Computed properties of Zn6HgS6Se (R3m)

This crystal was derived from Cd6HgS6Se (R3m; itself made from CdS by substitution) by replacing Cd by Zn.

How was it computed?
Structure relaxed by HSE06 in our DFT code. Also run on that structure: the hybrid DD-r2SCANH+SOC (our DFT code). Relaxed separately: r2SCAN (our DFT code).

Computing times, on virtual CPUs of a shared AMD EPYC server
Method | k-points | One run
HSE06 (our DFT code) | 4×4×4 | 75 s on 4 CPUs
r2SCAN (our DFT code) | 7×7×7 | 2.9 min on 1 CPU
TASK (VASP) | 7×7×7 | not given
r2SCAN+rVV10 (our DFT code) | 7×7×7 | 74 s on 4 CPUs
DD-r2SCANH+SOC (our DFT code) | 4×4×4 | 3.9 min on 16 CPUs
One run is the wall time to compute the 14-atom cell from scratch, at fixed geometry with those k-points, plus any analysis of its bands, orbitals and charges, which differs between methods. One run of DD-r2SCANH+SOC (our DFT code) leaves out the run for its permittivity. Semilocal runs correct the energies, forces and stresses of HSE06 (our DFT code) for a coarse k-mesh, and a single run's time leaves them out.

The formation energy's elemental references include the S8 molecule. DD-r2SCANH is a dielectric-dependent global hybrid on r2SCAN, whose share of exact exchange is 1/ε∞. By the cell's electronic permittivity in r2SCAN, 1/ε∞ is 16.6%. The HSE06 k-mesh is coarse, which can put its gap about 0.05 eV off.

Where are the atoms?
data_Zn6HgS6Se
_symmetry_space_group_name_H-M 'R3m'
_symmetry_Int_Tables_number 160
_cell_length_a 3.907
_cell_length_b 3.907
_cell_length_c 67.338
_cell_angle_alpha 90
_cell_angle_beta 90
_cell_angle_gamma 120
loop_
_atom_site_label
_atom_site_fract_x
_atom_site_fract_y
_atom_site_fract_z
S1 0 0 0.0309
S2 0 0 0.4677
S3 0 0 0.1804
S4 0 0 0.893
S5 0 0 0.6057
S6 0 0 0.3184
Se1 0 0 0.7528
Zn1 0 0 0.9962
Zn2 0 0 0.4329
Zn3 0 0 0.1455
Zn4 0 0 0.8582
Zn5 0 0 0.5709
Zn6 0 0 0.2836
Hg1 0 0 0.7139

What is known of its stability?
At 0 K, HSE06 finds no imaginary vibration at the zone centre, though PBEsol in our DFT code finds a vibration that is very soft or unstable.

What does the calculation predict?
Method | Band gap (eV) | Formation energy (eV/atom) | Volume per atom (Å³) | Harmonic-mean electron mass (m_e)
HSE06 | 1.91 | −0.844 | 21.19 | n/a
r2SCAN | 1.32 | −0.852 | 20.83 | 0.187
DD-r2SCANH+SOC | 2.27 | n/a | n/a | n/a

In HSE06 the gap is direct. Local-orbital LDA in the program CP2K disagrees on the band gap, giving 0.66 eV. LDA in the program VASP disagrees on the band gap, giving 0.69 eV.